Triclinic Hf2NbWC3 from first principles

Hf2NbWC3 was built from Hf2Ta2C3 (C2/m) by replacing Ta by W, then replacing 50% of the W by Nb in an ordered pattern.

How was it computed?
VASP relaxed the cell in r2SCAN, with PBE PAW potentials (C, Nb_sv, Hf_pv, W_sv), a 520 eV cutoff, Gaussian smearing of 0.1 eV. A copy was also relaxed with the machine-learned potential PET-OMAD-S.

Computing times, on virtual CPUs of a shared Intel Xeon server
Method | k-points | One run
r2SCAN (VASP) | 7×7×6 | not given
r2SCAN (GPAW) | 7×7×6 | 20 min on 8 CPUs
TM (VASP) | 7×7×6 | not given
PET-OMAD-S | n/a | under 1 s on 1 CPU
One run is the wall time to compute the 14-atom cell from scratch, at fixed geometry with those k-points, plus any analysis of its bands, orbitals and charges, which differs between methods.

The formation energy's elemental references include diamond-cubic C. The density of states is a broadened average over interpolated bands, and can be 20% or more from the value at the Fermi level itself.

Where are the atoms?
The crystal is triclinic, P-1 (No. 2), with a = 5.603 Å, b = 6.314 Å, c = 6.315 Å, α = 60.9°, β = 69.7°, γ = 86.7°. Its sites are C 1a (0, 0, 0), 1g (0, 1/2, 1/2), 2i (0.501, 0.247, 0.500), 2i (0.495, 0.752, 0.002); Hf 2i (0.239, 0.880, 0.262), 2i (0.242, 0.381, 0.758); W 2i (0.722, 0.105, 0.246); Nb 2i (0.274, 0.386, 0.252).

What does the calculation predict?
Property | Method and value
Formation energy (eV/atom) | r2SCAN gives −0.793, PET-OMAD-S gives −0.719
Volume per atom (Å³) | r2SCAN gives 12.96, PET-OMAD-S gives 12.76
Bulk modulus (GPa) | PET-OMAD-S gives 225
Density of states within 0.4 eV of E_F (states/eV per atom) | r2SCAN gives 0.34

It has no band gap in r2SCAN, and the states at the Fermi level are mainly W d, Nb d and Hf d.

What is known of its stability?
At 0 K, PET-OMAD-S finds no imaginary vibration at the zone centre. Its r2SCAN energy of mixing from Hf2W2C3 and Hf2Nb2C3 in the C2/m structure is −3 meV/atom.